Relaxed structures: PbHgSe2

In PbHgSe2, every Se atom was replaced by S or Te. Each began in the structure of PbHgSe2, and the atoms and the lattice relaxed within its symmetry.

PbHgS2 (P3m1), unstable to distortion according to a learned potential, relaxed in rVV10 (Quantum ESPRESSO):
{"group": "P3m1", "cell": {"a": 4.281, "c": 7.886}, "sites": [["Hg", "1b", "1/3", "2/3", 0], ["Pb", "1c", "2/3", "1/3", 0.5079], ["S", "1b", "1/3", "2/3", 0.3408], ["S", "1c", "2/3", "1/3", 0.9013]]}

PbHgTe2 (P3m1), unstable to distortion according to a learned potential, relaxed in rVV10 (Quantum ESPRESSO):
{"group": "P3m1", "cell": {"a": 4.689, "c": 8.889}, "sites": [["Hg", "1b", "1/3", "2/3", 0.0038], ["Pb", "1c", "2/3", "1/3", 0.5113], ["Te", "1b", "1/3", "2/3", 0.3387], ["Te", "1c", "2/3", "1/3", 0.8962]]}

PbHgS2 (P3m1), held on the lattice of PbHgSe2, relaxed in rVV10 (Quantum ESPRESSO):
{"group": "P3m1", "cell": {"a": 4.441, "c": 8.272}, "sites": [["Hg", "1b", "1/3", "2/3", 0.9968], ["Pb", "1c", "2/3", "1/3", 0.4973], ["S", "1b", "1/3", "2/3", 0.345], ["S", "1c", "2/3", "1/3", 0.9109]]}
